Monoclinic CsVSe2 from first principles

The starting structure is a calculated one, made by putting other elements into a structure from the Materials Project or the Crystallography Open Database and relaxing it with the learned potential PET-OMat.

Structure relaxed by PBEsol in the program GPAW. Also run on that structure: r2SCAN (VASP), mBEEF (VASP) and the hybrid HSE06 (VASP).

Computing times, on virtual CPUs of a shared Intel Xeon server
Method | k-points | One run
PBEsol (GPAW) | 7×7×8 | 4.2 min on 8 CPUs
r2SCAN (VASP) | 7×7×8 | not given
mBEEF (VASP) | 7×7×8 | not given
HSE06 (VASP) | 4×4×4 | not given
One run is the wall time to compute the 8-atom cell from scratch, at fixed geometry with those k-points, plus any analysis of its bands, orbitals and charges, which differs between methods.

mBEEF is a meta-GGA that was fitted to molecules, solids and adsorption together. mBEEF typically makes a semiconductor's gap 0.5 eV too narrow. The density of states is a broadened average over interpolated bands, and can be 20% or more from the value at the Fermi level itself. The spins were started parallel. A review of the runs doubts the spin moment per atom from HSE06 (VASP), as a missing or small moment may come from starting with too little spin, or none.

Monoclinic, C2/c (No. 15), with a = 7.562 Å, b = 12.642 Å, c = 5.737 Å, β = 111.9°
V 4e (0, 0.4991, 1/4)
Se 8f (0.310, 0.1035, 0.405)
Cs 4e (0, 0.1488, 3/4)

Band gap (eV): PBEsol gives 0.00, r2SCAN gives 0.00, mBEEF gives 0.13
Formation energy (eV/atom): PBEsol gives −0.934
Spin moment per atom (μB): PBEsol gives 0.10, r2SCAN gives 0.28, mBEEF gives 0.50, HSE06 gives 0.00
Volume per atom (Å³): PBEsol gives 31.81
Density of states within 0.4 eV of E_F (states/eV per atom): PBEsol gives 0.59, r2SCAN gives 0.62

It has no band gap in PBEsol, and the states at the Fermi level are mainly V d.